AlInGa10P8As4 (Cm)

AlInGa10P8As4 was derived from InGa5P4As2 (P3m1; itself made from GaP by substitution) by replacing 50% of the In by Al in an ordered pattern.

The geometry is from PBEsol (VASP, 450 eV cutoff) under symmetry constraints. Single-point runs followed with the hybrid HSE06 (VASP).

Computing times, on virtual CPUs of a shared Intel Xeon server
Method | k-points | One run
PBEsol (VASP) | 5×5×5 | 4 min on 16 CPUs
r2SCAN (VASP) | 5×5×5 | 8.3 min on 16 CPUs
HSE06 (VASP) | 3×3×3 | 56 min on 16 CPUs
One run is the wall time to compute the 24-atom cell from scratch, at fixed geometry with those k-points, plus any analysis of its bands, orbitals and charges, which differs between methods.

The formation energy's elemental references include orthorhombic P.

The crystal is monoclinic (Cm). Its primitive cell in extended XYZ format, in Å:
24
Lattice="-1.9662 3.4055 0 -5.877 -3.3931 0.0064 3.9058 -0.0153 19.226" pbc="T T T"
P -5.795 -1.075 5.589
P -2.054 -1.186 5.52
P -3.925 -2.266 8.802
P -1.967 1.135 8.941
P -0.013 2.263 15.292
P -1.973 -1.139 15.254
P 1.95 1.126 18.394
P -1.985 1.124 18.372
Ga -3.937 -0.002 19.159
Ga -0.021 -0.012 19.107
Ga -5.867 -1.117 3.231
Ga -1.978 -1.142 3.18
Ga 0.01 0.006 9.639
Ga -3.946 -0.008 9.602
Ga -0.011 2.264 12.943
Ga -1.973 -1.139 12.896
Ga 1.952 1.127 16.033
Ga -1.983 1.125 16.013
As 0.002 0.001 2.383
As -3.927 0.003 2.319
As 0.004 0.002 12.084
As -3.943 -0.006 12.052
Al -3.926 -2.267 6.41
In -1.965 1.136 6.418

Band gap (eV): PBEsol gives 1.04, HSE06 gives 1.99
Formation energy (eV/atom): PBEsol gives −0.356
Volume per atom (Å³): PBEsol gives 21.38

In PBEsol the gap is direct in this ordered cell; the valence edge is mainly As p and P p; the conduction edge is mainly Ga s and P s.

At 0 K, the machine-learned potential SevenNet-0 finds no imaginary vibration in a supercell of 48 atoms.